Relaxed structures: GeSi3C

Films of GeSi3C with (010) faces were cut to different thicknesses. Each has the bulk's composition, and bare surfaces. Indices refer to the conventional cell of the ordered crystal (Cm). The in-plane lattice was held at the bulk's, and all atoms relaxed.

GeSi3C (Cm), relaxed in PBEsol:
{"group": "Cm", "cell": {"a": 18.573, "b": 3.545, "c": 5.097, "beta": 105.87}, "sites": [["C", "2a", 0.1048, 0.5, 0.1134], ["C", "2a", 0.2955, 0.5, 0.29], ["Ge", "2a", 0.0985, 0, 0.8929], ["Ge", "2a", 0.2007, 0.5, 0.4149], ["Si", "2a", 0.0167, 0.5, 0.2308], ["Si", "2a", 0.2033, 0, 0.7129], ["Si", "2a", 0.3022, 0, 0.1058], ["Si", "2a", 0.3815, 0.5, 0.5971], ["Si", "2a", 0.4002, 0, 0.9], ["Si", "2a", 0.4966, 0.5, 0.4921]]}

The (010) surface of GeSi3C (Cm), 3.5 Å film, relaxed in PBEsol:
20
Lattice="17.8652 -0.0002 0 -0.0051 5.0973 0 0 0 14.7726" pbc="T T F"
Si 5.286 0.27 5.474
Si 1.464 0.184 6.049
Si 9.307 0.177 5.955
Ge 7.215 1.112 6.642
Si 3.487 1.132 6.707
Ge 5.345 3.58 6.946
Si 8.698 3.549 7.304
C 12.621 0.205 7.352
C 15.976 0.273 7.387
Si 10.982 0.984 7.404
C 3.686 2.753 7.42
C 7.041 2.822 7.385
Si 2.047 3.533 7.369
Si 17.633 1.001 7.468
Ge 14.28 1.031 7.827
Si 12.417 3.681 8.065
Ge 16.146 3.661 8.13
Si 10.394 2.733 8.723
Si 0.372 2.726 8.818
Si 14.216 2.819 9.299

The (010) surface of GeSi3C (Cm), 5.3 Å film, relaxed in PBEsol:
30
Lattice="17.8652 -0.0002 0 -0.0051 5.0973 0 0 0 16.5451" pbc="T T F"
Si 1.585 4.842 6.028
Si 9.195 4.757 6.053
C 15.985 0.35 6.59
C 12.618 0.321 6.653
Ge 14.297 1.175 6.66
Si 17.64 1.032 6.803
Ge 7.453 1.116 6.816
Si 10.956 1.008 6.886
Si 5.324 0.024 7.01
Si 3.253 1.074 6.955
C 3.412 2.464 8.273
C 7.255 2.502 8.273
Si 0.089 2.854 8.273
Si 10.68 2.919 8.273
Si 14.201 2.931 8.273
Ge 5.335 3.12 8.273
Si 2.21 3.983 8.273
Si 8.493 3.96 8.273
Ge 16.084 4.37 8.273
Si 12.476 4.484 8.273
Si 5.324 0.024 9.535
Si 3.253 1.074 9.59
Si 10.956 1.008 9.659
Si 17.64 1.032 9.742
Ge 7.453 1.116 9.73
C 12.618 0.321 9.892
Ge 14.297 1.175 9.885
C 15.985 0.35 9.955
Si 1.585 4.842 10.517
Si 9.195 4.757 10.493

The (010) surface of GeSi3C (Cm), 7.1 Å film, relaxed in PBEsol:
40
Lattice="17.8652 -0.0002 0 -0.0051 5.0973 0 0 0 18.3177" pbc="T T F"
Si 9.03 4.891 6.118
Si 1.75 4.962 6.145
Si 5.266 5.096 6.306
Ge 14.288 1.129 6.75
C 12.63 0.19 6.803
C 15.969 0.259 6.77
Si 17.625 0.922 6.831
Si 10.986 0.9 6.86
Ge 7.276 1.133 7.009
Si 3.41 1.135 7.156
Si 0.115 2.713 8.204
Si 10.664 2.749 8.177
Ge 5.358 3.562 8.167
Si 8.574 3.807 8.242
Ge 16.1 4.116 8.247
C 7.115 2.615 8.315
Si 2.172 3.835 8.251
Si 12.459 4.206 8.264
C 3.594 2.576 8.351
Si 14.217 2.723 8.401
Si 5.287 0.174 9.917
C 12.529 0.027 9.967
C 16.05 0.066 10.003
Si 1.734 0.2 10.141
Si 9.05 0.164 10.114
Si 11.107 1.286 10.067
Si 17.51 1.258 10.075
Ge 7.169 1.568 10.071
Si 3.529 1.658 10.054
Ge 14.293 1.013 10.15
Si 12.34 3.684 11.162
Ge 16.206 3.681 11.309
C 3.695 2.739 11.515
C 7.034 2.808 11.548
Si 2.051 3.449 11.458
Si 8.69 3.471 11.487
Ge 5.352 3.678 11.568
Si 14.202 2.548 12.012
Si 0.1 2.342 12.2
Si 10.685 2.413 12.173
